Relaxed structures from a DFT study of La on Si's site in Si (Fd-3m)

They can include metastable forms and reference structures, such as a clean host or a free molecule. Learned potentials proposed many of the starting structures, and made any amorphous part.

A periodic cell (LaSi53, charge +1), relaxed in HSE06:
54
Lattice="8.1665 -8.1665 0 8.1665 0 8.1665 0 -8.1665 8.1665" pbc="T T T"
La 8.863 -7.464 1.786
Si 4.778 -3.394 2.079
Si 6.922 -5.548 2.383
Si 2.614 -1.237 2.377
Si 8.858 -10.305 3.425
Si 6.023 -7.473 3.426
Si 3.393 -4.775 3.417
Si 7.53 -8.801 4.698
Si 10.178 -6.155 4.697
Si 4.714 -6.117 4.826
Si 2.052 -3.447 4.822
Si 7.495 -3.331 4.833
Si 4.836 -0.67 4.833
Si 6.139 -10.192 6.03
Si 8.864 -12.992 6.147
Si 11.594 -10.215 6.13
Si 8.854 -7.478 6.121
Si 6.116 -4.74 6.13
Si 3.335 -7.469 6.154
Si 7.534 -11.51 7.394
Si 4.818 -8.802 7.398
Si 12.897 -6.15 7.399
Si 10.182 -3.439 7.399
Si 10.225 -8.845 7.457
Si 1.901 -6.256 7.541
Si 7.487 -6.108 7.457
Si 4.771 -3.396 7.507
Si 7.645 -0.527 7.56
Si 11.517 -12.981 8.742
Si 6.063 -12.841 8.651
Si 3.492 -10.278 8.655
Si 14.356 -10.144 8.744
Si 8.85 -10.188 8.826
Si 6.145 -7.485 8.826
Si 11.566 -7.469 8.824
Si 8.862 -4.767 8.826
Si 10.228 -11.571 10.131
Si 12.945 -8.851 10.13
Si 4.762 -6.105 10.13
Si 7.481 -3.386 10.131
Si 7.5 -8.834 10.191
Si 10.212 -6.12 10.191
Si 14.306 -12.932 11.518
Si 11.568 -10.193 11.518
Si 11.687 -15.656 11.596
Si 8.844 -12.814 11.598
Si 6.155 -10.178 11.588
Si 8.855 -7.478 11.562
Si 12.937 -11.563 12.845
Si 10.222 -8.845 12.9
Si 7.487 -6.111 12.9
Si 11.568 -12.932 14.198
Si 14.381 -15.654 14.327
Si 8.848 -10.122 14.326

A periodic cell (LaSi53, net moment 1 μB), relaxed in HSE06:
54
Lattice="8.1665 -8.1665 0 8.1665 0 8.1665 0 -8.1665 8.1665" pbc="T T T"
La 8.85 -7.476 1.784
Si 4.772 -3.401 1.977
Si 6.88 -5.494 2.518
Si 2.666 -1.278 2.51
Si 8.841 -10.298 3.444
Si 6.03 -7.489 3.445
Si 3.416 -4.75 3.37
Si 7.515 -8.816 4.722
Si 10.195 -6.139 4.723
Si 4.707 -6.107 4.793
Si 2.061 -3.455 4.791
Si 7.485 -3.328 4.792
Si 4.839 -0.681 4.79
Si 8.882 -12.983 6.137
Si 6.133 -10.199 6.061
Si 11.585 -10.203 6.106
Si 3.346 -7.451 6.141
Si 8.855 -7.478 6.124
Si 6.127 -4.749 6.107
Si 7.532 -11.539 7.403
Si 4.791 -8.802 7.405
Si 12.92 -6.154 7.399
Si 10.18 -3.415 7.4
Si 10.225 -8.847 7.463
Si 1.915 -6.244 7.536
Si 7.486 -6.108 7.463
Si 4.773 -3.393 7.47
Si 7.632 -0.539 7.535
Si 11.532 -12.965 8.736
Si 6.107 -12.899 8.677
Si 3.439 -10.231 8.681
Si 14.346 -10.154 8.736
Si 8.844 -10.195 8.824
Si 6.137 -7.489 8.823
Si 11.574 -7.466 8.822
Si 8.866 -4.758 8.822
Si 10.232 -11.57 10.134
Si 12.952 -8.85 10.133
Si 4.763 -6.101 10.133
Si 7.482 -3.38 10.134
Si 7.492 -8.841 10.19
Si 10.216 -6.117 10.187
Si 14.306 -12.927 11.523
Si 6.121 -10.212 11.534
Si 11.573 -10.192 11.524
Si 11.681 -15.628 11.613
Si 8.873 -12.821 11.614
Si 8.854 -7.479 11.552
Si 12.94 -11.559 12.859
Si 10.219 -8.84 12.901
Si 7.492 -6.114 12.9
Si 11.578 -12.922 14.223
Si 14.364 -15.67 14.307
Si 8.831 -10.137 14.307

A periodic cell (LaSi53, charge -1), relaxed in HSE06:
54
Lattice="8.1665 -8.1665 0 8.1665 0 8.1665 0 -8.1665 8.1665" pbc="T T T"
Si 1.914 -0.524 1.884
Si 4.618 -3.241 2.022
Si 6.589 -5.187 2.919
Si 8.912 -10.16 3.338
Si 6.119 -7.49 3.437
Si 3.385 -4.725 3.399
Si 7.539 -8.851 4.725
Si 10.246 -6.156 4.714
Si 2.015 -3.378 4.743
Si 7.463 -3.443 4.688
Si 4.758 -0.628 4.721
Si 4.76 -6.082 4.758
Si 8.928 -12.976 6.131
Si 6.161 -10.224 6.09
Si 11.588 -10.193 6.092
Si 3.453 -7.503 6.07
Si 8.865 -7.471 6.107
Si 6.131 -4.744 6.146
Si 7.621 -0.778 7.319
Si 4.791 -8.857 7.438
Si 2.107 -6.241 7.44
Si 12.972 -6.149 7.446
Si 10.246 -3.414 7.424
Si 7.527 -11.587 7.458
Si 10.226 -8.84 7.459
Si 7.499 -6.114 7.469
Si 4.777 -3.373 7.479
Si 11.579 -12.954 8.747
Si 14.368 -10.177 8.745
Si 5.96 -12.758 8.823
Si 8.851 -10.196 8.833
Si 3.292 -10.085 8.791
Si 6.129 -7.482 8.819
Si 11.584 -7.464 8.83
Si 8.871 -4.745 8.813
La 7.994 -14.962 9.108
Si 10.237 -11.589 10.13
Si 12.998 -8.827 10.131
Si 7.483 -8.834 10.189
Si 4.759 -6.116 10.165
Si 10.216 -6.101 10.187
Si 7.521 -3.363 10.163
Si 11.549 -15.683 11.492
Si 8.906 -12.959 11.524
Si 14.333 -12.934 11.51
Si 11.623 -10.215 11.5
Si 6.105 -10.178 11.56
Si 8.867 -7.485 11.551
Si 12.975 -11.579 12.872
Si 10.257 -8.865 12.861
Si 7.513 -6.115 12.91
Si 11.616 -12.945 14.244
Si 8.898 -10.305 14.159
Si 14.353 -15.707 14.262

A periodic cell (LaSi53, charge +1), relaxed in DD-RSH-CAM:
54
Lattice="8.1665 -8.1665 0 8.1665 0 8.1665 0 -8.1665 8.1665" pbc="T T T"
La 8.863 -7.464 1.803
Si 4.778 -3.394 2.075
Si 6.916 -5.542 2.388
Si 2.62 -1.242 2.382
Si 8.855 -10.304 3.426
Si 6.024 -7.476 3.426
Si 3.394 -4.774 3.416
Si 7.53 -8.802 4.699
Si 10.178 -6.155 4.697
Si 4.714 -6.116 4.825
Si 2.053 -3.447 4.822
Si 7.493 -3.33 4.833
Si 4.836 -0.671 4.832
Si 6.139 -10.192 6.03
Si 8.864 -12.993 6.146
Si 11.595 -10.215 6.131
Si 8.854 -7.478 6.122
Si 6.116 -4.74 6.131
Si 3.335 -7.47 6.153
Si 7.535 -11.509 7.393
Si 4.819 -8.8 7.397
Si 12.896 -6.152 7.399
Si 10.181 -3.44 7.398
Si 10.225 -8.845 7.456
Si 1.896 -6.262 7.541
Si 7.487 -6.108 7.456
Si 4.771 -3.396 7.51
Si 7.651 -0.522 7.559
Si 6.062 -12.84 8.648
Si 11.513 -12.984 8.739
Si 3.493 -10.278 8.652
Si 14.359 -10.141 8.742
Si 8.851 -10.187 8.826
Si 6.145 -7.484 8.826
Si 11.566 -7.47 8.825
Si 8.861 -4.767 8.826
Si 10.228 -11.572 10.13
Si 12.946 -8.852 10.128
Si 4.761 -6.104 10.128
Si 7.48 -3.386 10.13
Si 7.5 -8.834 10.191
Si 10.212 -6.12 10.191
Si 14.305 -12.931 11.517
Si 11.569 -10.193 11.517
Si 11.687 -15.653 11.596
Si 8.847 -12.815 11.599
Si 6.154 -10.178 11.587
Si 8.855 -7.478 11.562
Si 12.937 -11.563 12.846
Si 10.223 -8.845 12.898
Si 7.487 -6.11 12.898
Si 11.568 -12.933 14.199
Si 14.382 -15.653 14.327
Si 8.848 -10.121 14.325

A periodic cell (LaSi53, net moment 1 μB), relaxed in DD-RSH-CAM:
54
Lattice="8.1665 -8.1665 0 8.1665 0 8.1665 0 -8.1665 8.1665" pbc="T T T"
La 8.85 -7.476 1.801
Si 4.772 -3.401 1.977
Si 6.874 -5.488 2.52
Si 2.673 -1.284 2.513
Si 8.839 -10.296 3.443
Si 6.031 -7.492 3.444
Si 3.417 -4.75 3.37
Si 7.515 -8.815 4.724
Si 10.195 -6.14 4.725
Si 4.708 -6.106 4.792
Si 2.062 -3.454 4.79
Si 7.484 -3.329 4.791
Si 4.838 -0.681 4.789
Si 8.882 -12.983 6.136
Si 6.132 -10.199 6.062
Si 11.586 -10.204 6.107
Si 3.346 -7.451 6.141
Si 8.855 -7.478 6.126
Si 6.127 -4.748 6.108
Si 7.534 -11.538 7.401
Si 4.792 -8.8 7.403
Si 12.919 -6.156 7.397
Si 10.179 -3.416 7.398
Si 10.226 -8.847 7.462
Si 1.91 -6.25 7.536
Si 7.485 -6.107 7.462
Si 4.773 -3.393 7.472
Si 7.637 -0.533 7.536
Si 11.529 -12.968 8.734
Si 6.106 -12.899 8.674
Si 3.439 -10.232 8.677
Si 14.35 -10.151 8.733
Si 8.845 -10.195 8.824
Si 6.138 -7.489 8.824
Si 11.573 -7.466 8.822
Si 8.866 -4.759 8.822
Si 10.232 -11.57 10.133
Si 12.953 -8.851 10.13
Si 4.762 -6.1 10.131
Si 7.481 -3.38 10.132
Si 7.492 -8.841 10.191
Si 10.216 -6.117 10.188
Si 14.306 -12.927 11.523
Si 6.12 -10.213 11.535
Si 11.573 -10.192 11.524
Si 11.679 -15.625 11.612
Si 8.875 -12.823 11.614
Si 8.854 -7.479 11.552
Si 12.94 -11.559 12.86
Si 10.22 -8.84 12.9
Si 7.492 -6.114 12.899
Si 11.578 -12.922 14.224
Si 14.365 -15.671 14.307
Si 8.83 -10.137 14.306

A periodic cell (LaSi53, charge -1), relaxed in DD-RSH-CAM:
54
Lattice="8.1665 -8.1665 0 8.1665 0 8.1665 0 -8.1665 8.1665" pbc="T T T"
Si 1.907 -0.517 1.876
Si 4.615 -3.238 2.024
Si 6.582 -5.181 2.923
Si 8.914 -10.158 3.336
Si 6.126 -7.489 3.438
Si 3.384 -4.724 3.4
Si 7.542 -8.852 4.725
Si 10.247 -6.158 4.714
Si 2.011 -3.379 4.744
Si 7.463 -3.445 4.688
Si 4.758 -0.626 4.72
Si 4.761 -6.081 4.757
Si 8.929 -12.981 6.136
Si 6.163 -10.226 6.09
Si 11.588 -10.193 6.09
Si 3.458 -7.506 6.069
Si 8.865 -7.471 6.108
Si 6.13 -4.743 6.149
Si 7.627 -0.782 7.315
Si 4.794 -8.86 7.438
Si 2.11 -6.248 7.442
Si 12.974 -6.151 7.446
Si 10.25 -3.417 7.425
Si 7.528 -11.589 7.459
Si 10.227 -8.841 7.459
Si 7.499 -6.114 7.47
Si 4.776 -3.37 7.482
Si 11.578 -12.954 8.748
Si 14.37 -10.175 8.746
Si 5.957 -12.754 8.822
Si 8.851 -10.196 8.834
Si 3.289 -10.081 8.792
Si 6.129 -7.483 8.819
Si 11.584 -7.464 8.831
Si 8.872 -4.745 8.813
La 7.977 -14.951 9.101
Si 10.235 -11.591 10.132
Si 13.001 -8.824 10.133
Si 7.483 -8.834 10.189
Si 4.758 -6.117 10.164
Si 10.216 -6.101 10.187
Si 7.521 -3.362 10.163
Si 11.548 -15.684 11.489
Si 8.904 -12.966 11.523
Si 14.333 -12.934 11.509
Si 11.623 -10.214 11.499
Si 6.104 -10.177 11.562
Si 8.866 -7.484 11.551
Si 12.975 -11.579 12.871
Si 10.257 -8.864 12.859
Si 7.513 -6.114 12.911
Si 11.619 -12.948 14.244
Si 8.903 -10.311 14.156
Si 14.355 -15.708 14.264

A periodic cell (LaSi53, net moment 1 μB), relaxed in HSE06:
54
Lattice="8.1665 -8.1665 0 8.1665 0 8.1665 0 -8.1665 8.1665" pbc="T T T"
La 7.774 -7.465 0.733
Si 1.977 -0.613 1.918
Si 4.751 -3.34 2.07
Si 6.991 -5.485 2.68
Si 8.931 -10.193 3.38
Si 3.437 -4.76 3.429
Si 6.094 -7.511 3.508
Si 4.736 -0.693 4.707
Si 7.561 -8.864 4.76
Si 10.291 -6.174 4.776
Si 4.752 -6.121 4.83
Si 2.049 -3.416 4.768
Si 7.563 -3.404 4.801
Si 6.176 -10.207 6.141
Si 11.594 -10.221 6.125
Si 8.882 -7.481 6.143
Si 8.934 -12.98 6.164
Si 3.408 -7.473 6.188
Si 6.174 -4.764 6.153
Si 6.999 -1.286 6.873
Si 7.56 -11.58 7.472
Si 4.796 -8.85 7.488
Si 10.232 -8.867 7.479
Si 12.967 -6.155 7.504
Si 7.516 -6.135 7.504
Si 4.736 -3.458 7.485
Si 10.299 -3.423 7.521
Si 1.974 -6.268 7.562
Si 11.542 -13.009 8.812
Si 6.086 -12.843 8.844
Si 14.258 -10.317 8.865
Si 3.41 -10.155 8.881
Si 8.874 -10.208 8.871
Si 6.154 -7.5 8.867
Si 11.577 -7.496 8.858
Si 8.89 -4.77 8.853
Si 10.272 -11.57 10.175
Si 7.511 -8.855 10.229
Si 12.962 -8.844 10.198
Si 4.768 -6.141 10.198
Si 10.242 -6.121 10.228
Si 7.539 -3.41 10.221
Si 11.544 -15.699 11.507
Si 14.321 -12.955 11.558
Si 9.009 -12.91 11.627
Si 6.178 -10.223 11.617
Si 11.626 -10.228 11.584
Si 8.883 -7.496 11.584
Si 13.001 -11.579 12.934
Si 10.285 -8.829 12.917
Si 7.535 -6.114 12.931
Si 14.25 -15.656 14.201
Si 11.64 -12.938 14.301
Si 9.005 -10.234 14.293

A periodic cell (LaSi53, net moment 1 μB), relaxed in DD-RSH-CAM:
54
Lattice="8.1665 -8.1665 0 8.1665 0 8.1665 0 -8.1665 8.1665" pbc="T T T"
La 7.749 -7.46 0.722
Si 1.969 -0.604 1.908
Si 4.752 -3.338 2.071
Si 6.984 -5.475 2.69
Si 8.935 -10.191 3.377
Si 3.439 -4.759 3.43
Si 6.098 -7.515 3.507
Si 4.736 -0.694 4.705
Si 7.565 -8.864 4.76
Si 10.295 -6.176 4.776
Si 4.755 -6.12 4.829
Si 2.048 -3.418 4.769
Si 7.564 -3.406 4.801
Si 6.179 -10.208 6.14
Si 11.594 -10.221 6.124
Si 8.883 -7.48 6.144
Si 8.937 -12.984 6.17
Si 3.411 -7.475 6.189
Si 6.175 -4.763 6.154
Si 6.984 -1.301 6.858
Si 7.562 -11.58 7.473
Si 4.799 -8.851 7.488
Si 10.232 -8.867 7.479
Si 12.966 -6.154 7.503
Si 7.516 -6.134 7.504
Si 4.737 -3.456 7.484
Si 10.302 -3.422 7.522
Si 1.973 -6.278 7.57
Si 11.543 -13.009 8.813
Si 6.085 -12.843 8.842
Si 14.26 -10.317 8.87
Si 3.41 -10.151 8.882
Si 8.875 -10.207 8.873
Si 6.155 -7.499 8.868
Si 11.576 -7.496 8.859
Si 8.891 -4.771 8.853
Si 10.274 -11.57 10.173
Si 7.51 -8.855 10.229
Si 12.961 -8.844 10.199
Si 4.77 -6.14 10.199
Si 10.243 -6.12 10.229
Si 7.542 -3.41 10.223
Si 11.542 -15.7 11.504
Si 14.323 -12.955 11.559
Si 9.014 -12.914 11.625
Si 6.18 -10.224 11.62
Si 11.626 -10.229 11.586
Si 8.883 -7.496 11.584
Si 13.003 -11.579 12.934
Si 10.285 -8.828 12.917
Si 7.537 -6.114 12.933
Si 14.248 -15.654 14.2
Si 11.641 -12.936 14.301
Si 9.007 -10.232 14.296
